Relaxed structures: Ga5AlN6

The amount of Si in Ga5AlN6 was varied, by putting it in place of one Ga atom (site 2 of 5) in cells of 36 and 12 atoms. In each cell the atoms and the lattice relaxed.

Si substituting for Ga (site 2 of 5) in Ga5AlN6 (P3m1), 6.67% Si, relaxed in PBEsol (Quantum ESPRESSO):
{"group": "P31m", "cell": {"a": 5.492, "c": 15.485}, "sites": [["Al", "3c", 0, 0.3346, 0.5014], ["Ga", "1a", 0, 0, 0.0019], ["Ga", "1a", 0, 0, 0.3349], ["Ga", "2b", "1/3", "2/3", 0.3368], ["Ga", "2b", "1/3", "2/3", 0.6638], ["Ga", "2b", "1/3", "2/3", 0.9996], ["Ga", "3c", 0, 0.329, 0.8326], ["Ga", "3c", 0, 0.3345, 0.1682], ["N", "1a", 0, 0, 0.2094], ["N", "1a", 0, 0, 0.5479], ["N", "1a", 0, 0, 0.8751], ["N", "2b", "1/3", "2/3", 0.2109], ["N", "2b", "1/3", "2/3", 0.5383], ["N", "2b", "1/3", "2/3", 0.8704], ["N", "3c", 0, 0.3051, 0.7021], ["N", "3c", 0, 0.3307, 0.3803], ["N", "3c", 0, 0.3347, 0.0413], ["Si", "1a", 0, 0, 0.6633]]}

Si substituting for Ga (site 2 of 5) in Ga5AlN6 (P3m1), 20% Si, spin-polarized, relaxed in PBEsol (Quantum ESPRESSO):
12
Lattice="-1.5836 2.7429 0 -1.5836 -2.7429 0 0 0 15.348" pbc="T T T"
Ga -1.584 0.914 0.013
N -1.584 0.914 1.999
Ga 0 0 2.633
N 0 0 4.704
Si -1.584 0.914 5.167
N -1.584 0.914 6.959
Al 0 0 7.59
N 0 0 9.462
Ga -1.584 0.914 10.154
N -1.584 0.914 12.096
Ga 0 0 12.758
N 0 0 14.715
